Relaxed structures: V2AlC

The crystal structure of V2AlC was changed from P63/mmc to R-3m or R3m. The composition was held, and the atoms and the lattice relaxed within each structure's symmetry.

V2AlC (R-3m), relaxed in rVV10 (VASP):
{"group": "R-3m", "cell": {"a": 2.925, "c": 20.023}, "sites": [["Al", "3a", 0, 0, 0], ["C", "3b", 0, 0, 0.5], ["V", "6c", 0, 0, 0.2224]]}

V2AlC (R-3m), relaxed in r2SCAN+rVV10 (VASP):
{"group": "R-3m", "cell": {"a": 2.889, "c": 19.962}, "sites": [["Al", "3a", 0, 0, 0], ["C", "3b", 0, 0, 0.5], ["V", "6c", 0, 0, 0.2222]]}

V2AlC (R3m), relaxed in rVV10 (VASP):
{"group": "R3m", "cell": {"a": 2.911, "c": 19.826}, "sites": [["Al", "3a", 0, 0, 0.4428], ["C", "3a", 0, 0, 0.6103], ["V", "3a", 0, 0, 0.0007], ["V", "3a", 0, 0, 0.2193]]}

V2AlC (R3m), relaxed in BEEF-vdW (VASP):
{"group": "R3m", "cell": {"a": 2.9, "c": 19.791}, "sites": [["Al", "3a", 0, 0, 0.4428], ["C", "3a", 0, 0, 0.6103], ["V", "3a", 0, 0, 0.0003], ["V", "3a", 0, 0, 0.2197]]}

V2AlC (R3m), relaxed in r2SCAN+rVV10 (VASP):
{"group": "R3m", "cell": {"a": 2.877, "c": 19.72}, "sites": [["Al", "3a", 0, 0, 0.5573], ["C", "3a", 0, 0, 0.3897], ["V", "3a", 0, 0, 0.7806], ["V", "3a", 0, 0, 0.9994]]}
